Relaxed structures: LiAuSn2

Films of LiAuSn2 with (10-10) faces were cut to different thicknesses. Each has the bulk's composition, and bare surfaces. The in-plane lattice was held at the bulk's, and all atoms relaxed.

The (10-10) surface of LiAuSn2 (P-3m1), 3.7 Å film, relaxed in LDA (VASP):
4
Lattice="4.3002 0 0 0 5.2646 0 0 0 15.4799" pbc="T T F"
Sn 0 3.983 6.966
Li 2.15 0 7.74
Au 2.15 2.632 7.74
Sn 0 1.282 8.514

The (10-10) surface of LiAuSn2 (P-3m1), 7.4 Å film, relaxed in LDA (VASP):
8
Lattice="4.3002 0 0 0 5.2646 0 0 0 19.1998" pbc="T T F"
Li 2.15 1.024 6.639
Sn 0 4.564 6.935
Au 2.15 3.362 7.894
Sn 0 1.774 8.58
Sn 2.15 3.491 10.619
Au 0 1.902 11.305
Sn 2.15 0.701 12.265
Li 0 4.241 12.561

The (10-10) surface of LiAuSn2 (P-3m1), 11.2 Å film, relaxed in LDA (VASP):
12
Lattice="4.3002 0 0 0 5.2646 0 0 0 22.9197" pbc="T T F"
Sn 0 3.623 6.976
Li 2.15 0.046 7.198
Au 2.15 2.497 7.998
Sn 0 1.065 8.947
Sn 2.15 3.946 10.275
Li 0 0 11.46
Au 0 2.632 11.46
Sn 2.15 1.319 12.645
Sn 0 4.2 13.973
Au 2.15 2.767 14.921
Li 2.15 5.218 15.722
Sn 0 1.642 15.943

The (10-10) surface of LiAuSn2 (P-3m1), 14.9 Å film, relaxed in LDA (VASP):
16
Lattice="4.3002 0 0 0 5.2646 0 0 0 26.6396" pbc="T T F"
Li 2.15 0.358 7.102
Sn 0 3.972 7.096
Au 2.15 2.746 8.016
Sn 0 1.305 8.95
Sn 2.15 4.069 10.382
Au 0 2.682 11.447
Li 0 0.078 11.575
Sn 2.15 1.43 12.671
Sn 0 3.835 13.968
Li 2.15 5.187 15.065
Au 2.15 2.583 15.192
Sn 0 1.196 16.258
Sn 2.15 3.96 17.689
Au 0 2.518 18.624
Sn 2.15 1.293 19.544
Li 0 4.907 19.538
